Relaxed structures: NbWMo2S8

A uniaxial stress strained NbWMo2S8 along [1-100]. Positive strain is tensile. The atoms and the rest of the lattice relaxed, so that the only stress is the imposed one.

NbWMo2S8 (P3m1), -0.75% uniaxial strain along [1-100], relaxed in PBE+D3(BJ) (VASP):
{"group": "Cm", "cell": {"a": 5.478, "b": 3.193, "c": 24.03, "beta": 90.0}, "sites": [["Mo", "2a", 0.1661, 0.5, 0.1249], ["Mo", "2a", 0.3339, 0, 0.8754], ["Nb", "2a", 0.3334, 0, 0.3746], ["S", "2a", 0.1675, 0.5, 0.3077], ["S", "2a", 0.1675, 0.5, 0.4415], ["S", "2a", 0.1678, 0.5, 0.9401], ["S", "2a", 0.1678, 0.5, 0.8107], ["S", "2a", 0.3322, 0, 0.0603], ["S", "2a", 0.3322, 0, 0.1896], ["S", "2a", 0.3326, 0, 0.6902], ["S", "2a", 0.3326, 0, 0.56], ["W", "2a", 0.1665, 0.5, 0.6251]]}

NbWMo2S8 (P3m1), +0.75% uniaxial strain along [1-100], relaxed in PBE+D3(BJ) (VASP):
{"group": "Cm", "cell": {"a": 5.561, "b": 3.181, "c": 23.991, "beta": 90.0}, "sites": [["Mo", "2a", 0.1669, 0.5, 0.8754], ["Mo", "2a", 0.3332, 0, 0.1249], ["Nb", "2a", 0.1666, 0.5, 0.3746], ["S", "2a", 0.1659, 0.5, 0.6901], ["S", "2a", 0.166, 0.5, 0.5602], ["S", "2a", 0.166, 0.5, 0.0604], ["S", "2a", 0.166, 0.5, 0.1894], ["S", "2a", 0.334, 0, 0.3078], ["S", "2a", 0.334, 0, 0.4414], ["S", "2a", 0.3341, 0, 0.8108], ["S", "2a", 0.3341, 0, 0.9399], ["W", "2a", 0.3332, 0, 0.6252]]}

NbWMo2S8 (P3m1), +1.5% uniaxial strain along [1-100], relaxed in PBE+D3(BJ) (VASP):
{"group": "Cm", "cell": {"a": 5.602, "b": 3.175, "c": 23.971, "beta": 90.0}, "sites": [["Mo", "2a", 0.1672, 0.5, 0.8754], ["Mo", "2a", 0.333, 0, 0.1248], ["Nb", "2a", 0.1665, 0.5, 0.3746], ["S", "2a", 0.1653, 0.5, 0.6901], ["S", "2a", 0.1653, 0.5, 0.5603], ["S", "2a", 0.1653, 0.5, 0.0604], ["S", "2a", 0.1653, 0.5, 0.1893], ["S", "2a", 0.3347, 0, 0.3079], ["S", "2a", 0.3347, 0, 0.4413], ["S", "2a", 0.3349, 0, 0.8109], ["S", "2a", 0.3349, 0, 0.9399], ["W", "2a", 0.333, 0, 0.6252]]}

NbWMo2S8 (P3m1), +1.5% uniaxial strain along [1-100], other dimensions held, relaxed in PBE+D3(BJ) (VASP):
{"group": "Cm", "cell": {"a": 5.602, "b": 3.187, "c": 24.016, "beta": 90.0}, "sites": [["Mo", "2a", 0.167, 0.5, 0.1247], ["Mo", "2a", 0.3331, 0, 0.8752], ["Nb", "2a", 0.1665, 0.5, 0.6254], ["S", "2a", 0.1655, 0.5, 0.3102], ["S", "2a", 0.1655, 0.5, 0.4395], ["S", "2a", 0.1656, 0.5, 0.9394], ["S", "2a", 0.1656, 0.5, 0.8109], ["S", "2a", 0.3345, 0, 0.6918], ["S", "2a", 0.3345, 0, 0.5589], ["S", "2a", 0.3345, 0, 0.0604], ["S", "2a", 0.3345, 0, 0.189], ["W", "2a", 0.3331, 0, 0.3748]]}
